CaCuGa2Si (Imm2)

The starting structure is a calculated one from the Alexandria database (agm005003243).

Structure relaxed by r2SCAN in our DFT code. Relaxed separately: PBEsol (our DFT code).

Computing times, on virtual CPUs of a shared AMD EPYC server
Method | k-points | One run
r2SCAN (our DFT code) | 9×9×9 | 61 s on 1 CPU
PBEsol (our DFT code) | 9×9×9 | 40 s on 1 CPU
mBEEF (VASP) | 9×9×9 | not given
rSCAN (VASP) | 9×9×9 | not given
HSE12+SOC (our DFT code) | 7×7×7 | 2.5 min on 12 CPUs
HSE06 (our DFT code) | 7×7×7 | 46 s on 4 CPUs
One run is the wall time to compute the 5-atom cell from scratch, at fixed geometry with those k-points, plus any analysis of its bands, orbitals and charges, which differs between methods.

The plasma energy is the unscreened one, from the bands' slopes on the Fermi surface, which was sampled on a fine grid of its own, and not on the k-mesh. It is not the plasmon's energy, which is shifted by transitions between bands. Among metals that have been measured, Drude fits to optical data mostly come within 10% of such values for simple and noble metals. They are up to about 40% lower for transition metals and their compounds, and lower still for strongly correlated ones. The mean over directions is a root mean square. The resistivity is only the part that phonons cause in a perfect, ordered crystal, by the Boltzmann equation with harmonic phonons and no thermal expansion. In tests, half of 74 compounds measured 1.1 to 2 times r2SCAN's value, or 1.2 to 2.1 times PBEsol's, in part from their defects. A quarter measured more, carbides often several times as much, and a few about a third less than was computed. The mean over directions is the inverse of the mean conductivity, and is near a polycrystal's value.

data_CaCuGa2Si
_symmetry_space_group_name_H-M 'Imm2'
_symmetry_Int_Tables_number 44
_cell_length_a 4.041
_cell_length_b 4.142
_cell_length_c 10.54
_cell_angle_alpha 90
_cell_angle_beta 90
_cell_angle_gamma 90
loop_
_atom_site_label
_atom_site_fract_x
_atom_site_fract_y
_atom_site_fract_z
Si1 0 0 0.6127
Ca1 0 0 0.9995
Cu1 0.5 0 0.2373
Ga1 0 0 0.3827
Ga2 0 0.5 0.2492

Formation energy (eV/atom): r2SCAN gives −0.404, PBEsol gives −0.396
Volume per atom (Å³): r2SCAN gives 17.64, PBEsol gives 17.31
Resistivity from phonons at 300 K (mean over directions), in μΩ cm: r2SCAN gives 15.9, PBEsol gives 15.1
Drude plasma energy (mean over directions), in eV: r2SCAN gives 4.82, PBEsol gives 4.70

It has no band gap in r2SCAN. It has none in HSE12+SOC or HSE06 either.

At 0 K, r2SCAN finds no imaginary vibration in a supercell of 320 atoms.